Tetragonal CdAl7 from first principles

This crystal was derived from GaAl7 (P4/mmm; itself made from Al by substitution) by replacing Ga by Si, then replacing Si by Cd.

Method
The geometry is from PBEsol (420 eV cutoff) under symmetry constraints. Values from the machine-learned potential PET-OMat-S and r2SCAN follow a separate relaxation.

Computing times, on virtual CPUs of a shared Intel Xeon (Granite Rapids) server
Method | k-points | One run
PBEsol | 7×7×10 | 32 s on 1 CPU
r2SCAN | 7×7×10 | 22 s on 1 CPU
PET-OMat-S | n/a | under 1 s on 1 CPU
One run is the wall time to compute the 8-atom cell from scratch, at fixed geometry with those k-points, plus any analysis of its bands, orbitals and charges, which differs between methods.

The density of states is a broadened average over interpolated bands, and can be 20% or more from the value at the Fermi level itself. PBEsol: This metal's shear constants change too much with the k-mesh or smearing to give.

Properties
Property | Method and value
Formation energy (eV/atom) | PBEsol gives 0.061, PET-OMat-S gives 0.072, r2SCAN gives 0.090
Volume per atom (Å³) | PBEsol gives 17.00, PET-OMat-S gives 17.40, r2SCAN gives 16.83
Bulk modulus (GPa) | PBEsol gives 75, PET-OMat-S gives 70, r2SCAN gives 83
Density of states at E_F (states/eV per atom) | PBEsol gives 0.42, r2SCAN gives 0.38
Highest phonon at Γ (cm⁻¹) | PBEsol gives 304, PET-OMat-S gives 289, r2SCAN gives 318

It has no band gap in PBEsol, and the states at the Fermi level are mainly Al p and Al s.

Stability
At 0 K, PET-OMat-S finds no imaginary vibration in a supercell of 64 atoms. In PBEsol it is unstable against its elements.

Structure
{"space_group": "P4/mmm (No. 123)", "abc_angstrom": [5.789, 5.789, 4.058], "angles": [90, 90, 90], "sites": [["Al", "1a", 0, 0, 0], ["Al", "2f", 0, 0.5, 0], ["Al", "4k", 0.2437, 0.2437, 0.5], ["Cd", "1c", 0.5, 0.5, 0]]}